Relaxed structures: PbTe

A uniaxial stress strained PbTe along [0001]. Positive strain is tensile. The atoms and the rest of the lattice relaxed, so that the only stress is the imposed one.

PbTe (P63/mmc), relaxed in HSE06 (VASP):
{"group": "P6_3/mmc", "cell": {"a": 4.529, "c": 7.915}, "sites": [["Pb", "2a", 0, 0, 0], ["Te", "2c", "1/3", "2/3", 0.25]]}

PbTe (P63/mmc), relaxed in WC (GPAW):
{"group": "P6_3/mmc", "cell": {"a": 4.459, "c": 7.847}, "sites": [["Pb", "2a", 0, 0, 0], ["Te", "2c", "1/3", "2/3", 0.25]]}

PbTe (P63/mmc), relaxed in SCAN (GPAW):
{"group": "P6_3/mmc", "cell": {"a": 4.502, "c": 7.895}, "sites": [["Pb", "2a", 0, 0, 0], ["Te", "2c", "1/3", "2/3", 0.25]]}

PbTe (P63/mmc), relaxed in LDA (SIESTA):
{"group": "P6_3/mmc", "cell": {"a": 4.439, "c": 7.85}, "sites": [["Pb", "2a", 0, 0, 0], ["Te", "2c", "1/3", "2/3", 0.25]]}

PbTe (P63/mmc), -2% uniaxial strain along [0001], relaxed in HSE06 (VASP):
{"group": "P6_3/mmc", "cell": {"a": 4.565, "c": 7.755}, "sites": [["Pb", "2a", 0, 0, 0], ["Te", "2c", "1/3", "2/3", 0.25]]}

PbTe (P63/mmc), -2% uniaxial strain along [0001], relaxed in PBEsol (VASP):
{"group": "P6_3/mmc", "cell": {"a": 4.51, "c": 7.692}, "sites": [["Pb", "2a", 0, 0, 0], ["Te", "2c", "1/3", "2/3", 0.25]]}

PbTe (P63/mmc), -2% uniaxial strain along [0001], relaxed in r2SCAN (VASP):
{"group": "P6_3/mmc", "cell": {"a": 4.58, "c": 7.772}, "sites": [["Pb", "2a", 0, 0, 0], ["Te", "2c", "1/3", "2/3", 0.25]]}

PbTe (P63/mmc), -2% uniaxial strain along [0001], relaxed in WC (GPAW):
{"group": "P6_3/mmc", "cell": {"a": 4.5, "c": 7.689}, "sites": [["Pb", "2a", 0, 0, 0], ["Te", "2c", "1/3", "2/3", 0.25]]}

PbTe (P63/mmc), -2% uniaxial strain along [0001], relaxed in SCAN (GPAW):
{"group": "P6_3/mmc", "cell": {"a": 4.539, "c": 7.734}, "sites": [["Pb", "2a", 0, 0, 0], ["Te", "2c", "1/3", "2/3", 0.25]]}

PbTe (P63/mmc), -2% uniaxial strain along [0001], relaxed in LDA (SIESTA):
{"group": "P6_3/mmc", "cell": {"a": 4.478, "c": 7.694}, "sites": [["Pb", "2a", 0, 0, 0], ["Te", "2c", "1/3", "2/3", 0.25]]}

PbTe (P63/mmc), -1% uniaxial strain along [0001], relaxed in HSE06 (VASP):
{"group": "P6_3/mmc", "cell": {"a": 4.547, "c": 7.834}, "sites": [["Pb", "2a", 0, 0, 0], ["Te", "2c", "1/3", "2/3", 0.25]]}

PbTe (P63/mmc), -1% uniaxial strain along [0001], relaxed in PBEsol (VASP):
{"group": "P6_3/mmc", "cell": {"a": 4.49, "c": 7.77}, "sites": [["Pb", "2a", 0, 0, 0], ["Te", "2c", "1/3", "2/3", 0.25]]}

PbTe (P63/mmc), -1% uniaxial strain along [0001], relaxed in r2SCAN (VASP):
{"group": "P6_3/mmc", "cell": {"a": 4.562, "c": 7.852}, "sites": [["Pb", "2a", 0, 0, 0], ["Te", "2c", "1/3", "2/3", 0.25]]}

PbTe (P63/mmc), -1% uniaxial strain along [0001], relaxed in WC (GPAW):
{"group": "P6_3/mmc", "cell": {"a": 4.48, "c": 7.768}, "sites": [["Pb", "2a", 0, 0, 0], ["Te", "2c", "1/3", "2/3", 0.25]]}

PbTe (P63/mmc), -1% uniaxial strain along [0001], relaxed in SCAN (GPAW):
{"group": "P6_3/mmc", "cell": {"a": 4.521, "c": 7.813}, "sites": [["Pb", "2a", 0, 0, 0], ["Te", "2c", "1/3", "2/3", 0.25]]}

PbTe (P63/mmc), -1% uniaxial strain along [0001], relaxed in LDA (SIESTA):
{"group": "P6_3/mmc", "cell": {"a": 4.457, "c": 7.773}, "sites": [["Pb", "2a", 0, 0, 0], ["Te", "2c", "1/3", "2/3", 0.25]]}

PbTe (P63/mmc), +1% uniaxial strain along [0001], relaxed in HSE06 (VASP):
{"group": "P6_3/mmc", "cell": {"a": 4.512, "c": 7.992}, "sites": [["Pb", "2a", 0, 0, 0], ["Te", "2c", "1/3", "2/3", 0.25]]}

PbTe (P63/mmc), +1% uniaxial strain along [0001], relaxed in PBEsol (VASP):
{"group": "P6_3/mmc", "cell": {"a": 4.452, "c": 7.927}, "sites": [["Pb", "2a", 0, 0, 0], ["Te", "2c", "1/3", "2/3", 0.25]]}

PbTe (P63/mmc), +1% uniaxial strain along [0001], relaxed in r2SCAN (VASP):
{"group": "P6_3/mmc", "cell": {"a": 4.527, "c": 8.01}, "sites": [["Pb", "2a", 0, 0, 0], ["Te", "2c", "1/3", "2/3", 0.25]]}

PbTe (P63/mmc), +1% uniaxial strain along [0001], relaxed in WC (GPAW):
{"group": "P6_3/mmc", "cell": {"a": 4.439, "c": 7.925}, "sites": [["Pb", "2a", 0, 0, 0], ["Te", "2c", "1/3", "2/3", 0.25]]}

PbTe (P63/mmc), +1% uniaxial strain along [0001], relaxed in SCAN (GPAW):
{"group": "P6_3/mmc", "cell": {"a": 4.486, "c": 7.971}, "sites": [["Pb", "2a", 0, 0, 0], ["Te", "2c", "1/3", "2/3", 0.25]]}

PbTe (P63/mmc), +1% uniaxial strain along [0001], relaxed in LDA (SIESTA):
{"group": "P6_3/mmc", "cell": {"a": 4.419, "c": 7.93}, "sites": [["Pb", "2a", 0, 0, 0], ["Te", "2c", "1/3", "2/3", 0.25]]}

PbTe (P63/mmc), +2% uniaxial strain along [0001], relaxed in HSE06 (VASP):
{"group": "P6_3/mmc", "cell": {"a": 4.495, "c": 8.071}, "sites": [["Pb", "2a", 0, 0, 0], ["Te", "2c", "1/3", "2/3", 0.25]]}

PbTe (P63/mmc), +2% uniaxial strain along [0001], relaxed in PBEsol (VASP):
{"group": "P6_3/mmc", "cell": {"a": 4.432, "c": 8.006}, "sites": [["Pb", "2a", 0, 0, 0], ["Te", "2c", "1/3", "2/3", 0.25]]}

PbTe (P63/mmc), +2% uniaxial strain along [0001], relaxed in r2SCAN (VASP):
{"group": "P6_3/mmc", "cell": {"a": 4.51, "c": 8.089}, "sites": [["Pb", "2a", 0, 0, 0], ["Te", "2c", "1/3", "2/3", 0.25]]}

PbTe (P63/mmc), +2% uniaxial strain along [0001], relaxed in WC (GPAW):
{"group": "P6_3/mmc", "cell": {"a": 4.421, "c": 8.003}, "sites": [["Pb", "2a", 0, 0, 0], ["Te", "2c", "1/3", "2/3", 0.25]]}

PbTe (P63/mmc), +2% uniaxial strain along [0001], relaxed in SCAN (GPAW):
{"group": "P6_3/mmc", "cell": {"a": 4.469, "c": 8.05}, "sites": [["Pb", "2a", 0, 0, 0], ["Te", "2c", "1/3", "2/3", 0.25]]}

PbTe (P63/mmc), +2% uniaxial strain along [0001], relaxed in LDA (SIESTA):
{"group": "P6_3/mmc", "cell": {"a": 4.4, "c": 8.008}, "sites": [["Pb", "2a", 0, 0, 0], ["Te", "2c", "1/3", "2/3", 0.25]]}

PbTe (P63/mmc), +2% uniaxial strain along [0001], other dimensions held, relaxed in HSE06 (VASP):
{"group": "P6_3/mmc", "cell": {"a": 4.529, "c": 8.071}, "sites": [["Pb", "2a", 0, 0, 0], ["Te", "2c", "1/3", "2/3", 0.25]]}

PbTe (P63/mmc), +2% uniaxial strain along [0001], other dimensions held, relaxed in PBEsol (VASP):
{"group": "P6_3/mmc", "cell": {"a": 4.471, "c": 8.006}, "sites": [["Pb", "2a", 0, 0, 0], ["Te", "2c", "1/3", "2/3", 0.25]]}

PbTe (P63/mmc), +2% uniaxial strain along [0001], other dimensions held, relaxed in r2SCAN (VASP):
{"group": "P6_3/mmc", "cell": {"a": 4.544, "c": 8.089}, "sites": [["Pb", "2a", 0, 0, 0], ["Te", "2c", "1/3", "2/3", 0.25]]}

PbTe (P63/mmc), +2% uniaxial strain along [0001], other dimensions held, relaxed in WC (GPAW):
{"group": "P6_3/mmc", "cell": {"a": 4.459, "c": 8.003}, "sites": [["Pb", "2a", 0, 0, 0], ["Te", "2c", "1/3", "2/3", 0.25]]}

PbTe (P63/mmc), +2% uniaxial strain along [0001], other dimensions held, relaxed in SCAN (GPAW):
{"group": "P6_3/mmc", "cell": {"a": 4.503, "c": 8.05}, "sites": [["Pb", "2a", 0, 0, 0], ["Te", "2c", "1/3", "2/3", 0.25]]}

PbTe (P63/mmc), +2% uniaxial strain along [0001], other dimensions held, relaxed in LDA (SIESTA):
{"group": "P6_3/mmc", "cell": {"a": 4.438, "c": 8.008}, "sites": [["Pb", "2a", 0, 0, 0], ["Te", "2c", "1/3", "2/3", 0.25]]}
